Crystal record: Ba2MnO3 (P-3m1)

Ba2MnO3 was built from Ca2MnO3 (P-3m1) by replacing Ca by Ba.

Structure relaxed by PBEsol in the program VASP. Also run on that structure: the hybrid HSE06 (VASP). Relaxed separately: the machine-learned potential PET-OMat-S.

Computing times, on virtual CPUs of a shared Intel Xeon server
Method | k-points | One run
PBEsol (VASP) | 9×9×3 | not given
r2SCAN (GPAW) | 9×9×3 | 3.3 min on 8 CPUs
TM (VASP) | 9×9×3 | not given
B3LYP (VASP) | 5×5×2 | not given
HSE06 (VASP) | 5×5×2 | not given
PET-OMat-S | n/a | under 1 s on 1 CPU
PBEsol+DMFT (w2dynamics) | 14×14×6 | not given
One run is the wall time to compute the 6-atom cell from scratch, at fixed geometry with those k-points, plus any analysis of its bands, orbitals and charges, which differs between methods. DMFT's k-points and times are for primitive cells, which can have fewer atoms, and one run covers its bands and all the iterations of its loop.

A machine-learned potential finds that this structure, once disturbed, distorts and gains at least 103 meV per atom. The formation energy's elemental references include antiferromagnetic fcc Mn. Bulk Ba2MnO3 was computed with parallel spins. At its relaxed geometry under PBEsol, the lower of two antiparallel starts ends within 15 meV per magnetic atom, so the true order is left open.

data_Ba2MnO3
_symmetry_space_group_name_H-M 'P-3m1'
_symmetry_Int_Tables_number 164
_cell_length_a 3.622
_cell_length_b 3.622
_cell_length_c 8.818
_cell_angle_alpha 90
_cell_angle_beta 90
_cell_angle_gamma 120
loop_
_atom_site_label
_atom_site_fract_x
_atom_site_fract_y
_atom_site_fract_z
O1 0 0 0.5
O2 0.6667 0.3333 0.1244
Ba1 0.3333 0.6667 0.3101
Mn1 0 0 0

Property | Method and value
Band gap (eV) | PBEsol gives 0.43, HSE06 gives 2.54
Formation energy (eV/atom) | PBEsol gives −2.007
Spin moment per atom (μB) | PBEsol gives 0.83, HSE06 gives 0.83
Volume per atom (Å³) | PBEsol gives 16.69, PET-OMat-S gives 18.04

In PBEsol the valence edge is mainly Mn d and O p; the conduction edge is mainly Mn d and Ba d. In GPAW, PBEsol gives a band gap of 0.34 eV. Dynamical mean-field theory (PBEsol+DMFT in w2dynamics; U = 6.8 eV and J = 0.76 eV on Mn d; a static U of 8 eV on O p) describes the paramagnet at 600 K. Such results depend on U and J, and a gap is typically 0.6 eV off. The paramagnet is an insulator, whose states are 55% Mn d just below the gap and 2% just above. It has a gap of about 3.3 eV and unscreened d moments of up to 4.9 μB.

At 0 K, PBEsol finds it unstable against strain.